Relaxed structures: CaScSe2

The outermost plane of Ca on both faces of a (100) film of CaScSe2 was replaced by Mg, Sr or Ba. The film has 16 atoms in its cell. They relaxed, at the in-plane lattice that an earlier step gave it.

A (100) film of CaScSe2, about 8 Å thick ({110} on the underlying cubic axes), relaxed in PBEsol:
16
Lattice="3.9673 0 0 0 11.2488 0 0 0 18.9513" pbc="T T F"
Se 1.984 9.634 6.324
Ca 1.984 1.452 6.54
Se 1.984 4.387 6.482
Sc 1.984 7.015 7.012
Se 0 1.512 8.429
Sc 0 4.352 8.409
Ca 0 9.836 8.351
Se 0 7.022 8.677
Se 1.984 4.227 10.274
Sc 1.984 6.896 10.542
Se 1.984 9.737 10.523
Ca 1.984 1.413 10.6
Sc 0 4.234 11.939
Ca 0 9.797 12.412
Se 0 6.862 12.469
Se 0 1.615 12.627

A (100) film of CaScSe2, about 8 Å thick ({110} on the underlying cubic axes), relaxed in r2SCAN:
16
Lattice="3.9673 0 0 0 11.2488 0 0 0 18.9513" pbc="T T F"
Se 1.984 9.65 6.271
Se 1.984 4.378 6.431
Ca 1.984 1.439 6.485
Sc 1.984 7.017 6.96
Ca 0 9.838 8.333
Se 0 1.5 8.408
Sc 0 4.337 8.394
Se 0 7.02 8.657
Se 1.984 4.229 10.294
Se 1.984 9.749 10.543
Ca 1.984 1.411 10.618
Sc 1.984 6.911 10.557
Sc 0 4.232 11.991
Se 0 6.871 12.52
Ca 0 9.81 12.466
Se 0 1.599 12.68

A (100) film of CaScSe2, about 8 Å thick ({110} on the underlying cubic axes), with Mg for the outermost Ca, relaxed in PBEsol:
16
Lattice="3.9673 0 0 0 11.2488 0 0 0 19.3033" pbc="T T F"
Se 1.984 9.444 6.413
Se 1.984 4.374 6.684
Mg 1.984 1.875 7.071
Sc 1.984 6.99 7.198
Ca 0 9.869 8.33
Se 0 1.52 8.606
Sc 0 4.436 8.625
Se 0 7.074 8.856
Se 1.984 4.175 10.447
Sc 1.984 6.813 10.679
Se 1.984 9.729 10.697
Ca 1.984 1.38 10.973
Sc 0 4.259 12.106
Mg 0 9.374 12.232
Se 0 6.874 12.62
Se 0 1.805 12.891

A (100) film of CaScSe2, about 8 Å thick ({110} on the underlying cubic axes), with Mg for the outermost Ca, relaxed in r2SCAN:
16
Lattice="3.9673 0 0 0 11.2488 0 0 0 19.3033" pbc="T T F"
Se 1.984 9.476 6.367
Se 1.984 4.362 6.627
Mg 1.984 1.9 7.077
Sc 1.984 6.996 7.151
Ca 0 9.862 8.305
Se 0 1.494 8.568
Sc 0 4.431 8.614
Se 0 7.075 8.838
Se 1.984 4.173 10.465
Sc 1.984 6.818 10.689
Se 1.984 9.754 10.736
Ca 1.984 1.387 10.999
Sc 0 4.253 12.152
Mg 0 9.349 12.227
Se 0 6.887 12.676
Se 0 1.773 12.936

A (100) film of CaScSe2, about 8 Å thick ({110} on the underlying cubic axes), with Sr for the outermost Ca, relaxed in PBEsol:
16
Lattice="3.9673 0 0 0 11.2488 0 0 0 19.3033" pbc="T T F"
Sr 1.984 1.43 6.515
Se 1.984 9.57 6.486
Se 1.984 4.456 6.627
Sc 1.984 7.024 7.221
Ca 0 9.834 8.546
Se 0 1.517 8.606
Sc 0 4.353 8.563
Se 0 7.021 8.885
Se 1.984 4.228 10.418
Sc 1.984 6.896 10.741
Se 1.984 9.732 10.697
Ca 1.984 1.414 10.757
Sc 0 4.225 12.083
Se 0 6.793 12.676
Se 0 1.679 12.818
Sr 0 9.819 12.788

A (100) film of CaScSe2, about 8 Å thick ({110} on the underlying cubic axes), with Sr for the outermost Ca, relaxed in r2SCAN:
16
Lattice="3.9673 0 0 0 11.2488 0 0 0 19.3033" pbc="T T F"
Sr 1.984 1.419 6.431
Se 1.984 9.572 6.438
Se 1.984 4.454 6.573
Sc 1.984 7.025 7.176
Sc 0 4.339 8.542
Ca 0 9.839 8.536
Se 0 1.505 8.574
Se 0 7.019 8.871
Se 1.984 4.23 10.433
Se 1.984 9.744 10.729
Ca 1.984 1.41 10.767
Sc 1.984 6.91 10.762
Sc 0 4.224 12.127
Se 0 6.795 12.73
Se 0 1.677 12.866
Sr 0 9.829 12.872

A (100) film of CaScSe2, about 8 Å thick ({110} on the underlying cubic axes), with Ba for the outermost Ca, relaxed in PBEsol:
16
Lattice="3.9673 0 0 0 11.2488 0 0 0 19.3033" pbc="T T F"
Ba 1.984 1.428 6.289
Se 1.984 9.505 6.49
Se 1.984 4.532 6.589
Sc 1.984 7.037 7.272
Sc 0 4.339 8.516
Se 0 1.522 8.588
Ca 0 9.843 8.577
Se 0 7.015 8.936
Se 1.984 4.233 10.368
Ca 1.984 1.406 10.726
Se 1.984 9.727 10.716
Sc 1.984 6.91 10.788
Sc 0 4.212 12.032
Se 0 6.717 12.715
Se 0 1.744 12.814
Ba 0 9.82 13.014

A (100) film of CaScSe2, about 8 Å thick ({110} on the underlying cubic axes), with Ba for the outermost Ca, relaxed in r2SCAN:
16
Lattice="3.9673 0 0 0 11.2488 0 0 0 19.3033" pbc="T T F"
Ba 1.984 1.413 6.172
Se 1.984 9.495 6.441
Se 1.984 4.531 6.533
Sc 1.984 7.033 7.233
Sc 0 4.322 8.49
Se 0 1.511 8.553
Ca 0 9.85 8.569
Se 0 7.013 8.924
Se 1.984 4.235 10.38
Ca 1.984 1.398 10.734
Sc 1.984 6.927 10.814
Se 1.984 9.738 10.75
Sc 0 4.216 12.071
Se 0 6.718 12.77
Se 0 1.754 12.862
Ba 0 9.836 13.131
